Computed properties of Ag2ZnAlTe4 (Ama2)

This crystal was derived from Ag2ZnAlTe4 (I-4) by rearranging the Al and Ag atoms into a pattern of space group Ama2.

How was it computed?
r2SCAN: meta-GGA DFT (our DFT code), gave the structure
HSE06: hybrid DFT (our DFT code), at the r2SCAN geometry
PBEsol: plane-wave DFT (our DFT code), relaxed for itself

Computing times, on virtual CPUs of a shared AMD EPYC server
Method | k-points | One run
r2SCAN (our DFT code) | 5×5×4 | 2.3 min on 2 CPUs
r2SCAN (VASP) | 5×5×4 | not given
PBEsol (our DFT code) | 5×5×4 | 2.6 min on 1 CPU
OFR2 (VASP) | 5×5×4 | not given
r2SCAN+SOC (our DFT code) | 5×5×4 | 2.3 min on 6 CPUs
HSE06 (our DFT code) | 5×5×4 | 1.7 min on 16 CPUs
HSE03 (our DFT code) | 5×5×4 | 93 s on 16 CPUs
One run is the wall time to compute the 16-atom cell from scratch, at fixed geometry with those k-points, plus any analysis of its bands, orbitals and charges, which differs between methods.

HSE06 tends to make a metal's bands too wide and its moments too large, so a GGA is often nearer to measurement. The density of states is a broadened average over interpolated bands, and can be 20% or more from the value at the Fermi level itself.

Where are the atoms?
The crystal is orthorhombic (Ama2). Its primitive cell in extended XYZ format, in Å:
16
Lattice="-3.1599 3.1599 -6.2144 3.1599 -3.1599 -6.2144 -6.1793 -6.1793 0" pbc="T T T"
Al -6.214 -3.055 -9.24
Al -3.125 0.035 -9.24
Ag -3.125 0.035 -3.124
Ag 3.153 -3.153 -6.223
Ag -3.083 -3.097 -6.223
Ag -6.214 -3.055 -3.124
Zn -0.119 0.119 -6.218
Zn -6.13 -0.049 -6.218
Te 1.492 -1.492 -4.641
Te -4.667 -1.512 -4.696
Te -4.548 -4.616 -1.573
Te -1.527 -1.458 -7.787
Te -1.421 -4.758 -4.641
Te -1.582 1.582 -4.696
Te -4.721 -4.653 -7.787
Te -1.563 -1.632 -1.573

What does the calculation predict?
Property | Method and value
Formation energy (eV/atom) | r2SCAN gives −0.323, PBEsol gives −0.203
Volume per atom (Å³) | r2SCAN gives 30.34, PBEsol gives 29.44
Density of states within 0.4 eV of E_F (states/eV per atom) | r2SCAN gives 0.33, HSE06 gives 0.29, PBEsol gives 0.32

It has no band gap in r2SCAN, and the states at the Fermi level are mainly Te p. It has none in HSE06 or HSE03 either.

What is known of its stability?
At 0 K, the machine-learned potential PET-OMat-S finds no imaginary vibration at the zone centre. In r2SCAN another ordering, of space group Fmm2, lies 14 meV/atom lower.